Computed properties of Rh2CdPb2Ge (Fmm2)

This crystal was built from Rh2CdPb3 (Fmm2; itself made from RhPb2 by substitution) by replacing 33.3% of the Pb by Ge in an ordered pattern.

Quantum ESPRESSO relaxed the cell in PBE, with SPMS 1.0 norm-conserving PBE pseudopotentials, cutoffs of 50 Ry for the orbitals and 200 Ry for the density, and Gaussian smearing of 0.1 eV. A copy was also relaxed with the machine-learned potential SevenNet-0 and LDA (VASP).

Computing times, on virtual CPUs of a shared server
Method | k-points | One run
PBE (Quantum ESPRESSO) | 8×8×8 | 2.1 min on 6 CPUs
LDA (VASP) | 8×8×8 | not given
SCAN (VASP) | 8×8×8 | not given
SevenNet-0 | n/a | under 1 s on 1 CPU
One run is the wall time to compute the 6-atom cell from scratch, at fixed geometry with those k-points, plus any analysis of its bands, orbitals and charges, which differs between methods.

A machine-learned potential finds that this structure, once disturbed, distorts and gains at least 5 meV per atom. The density of states is a broadened average over interpolated bands, and can be 20% or more from the value at the Fermi level itself.

The crystal is orthorhombic (Fmm2). Its primitive cell in extended XYZ format, in Å:
6
Lattice="0 4.4493 4.8159 2.9044 0 4.8159 2.9044 4.4493 0" pbc="T T T"
Rh 1.452 2.225 2.327
Rh 4.357 6.674 7.143
Cd 2.904 4.449 8.002
Ge 2.904 4.449 1.883
Pb 2.904 2.935 4.77
Pb 2.904 5.964 4.77

Formation energy (eV/atom): PBE gives −0.072, SevenNet-0 gives −0.151, LDA gives −0.107
Volume per atom (Å³): PBE gives 20.74, SevenNet-0 gives 20.70, LDA gives 19.05
Bulk modulus (GPa): SevenNet-0 gives 79
Density of states within 0.4 eV of E_F (states/eV per atom): PBE gives 0.54, LDA gives 0.49

It has no band gap in PBE.

At 0 K, SevenNet-0 finds it unstable, with imaginary vibration in a supercell of 48 atoms (down to 36i cm⁻¹).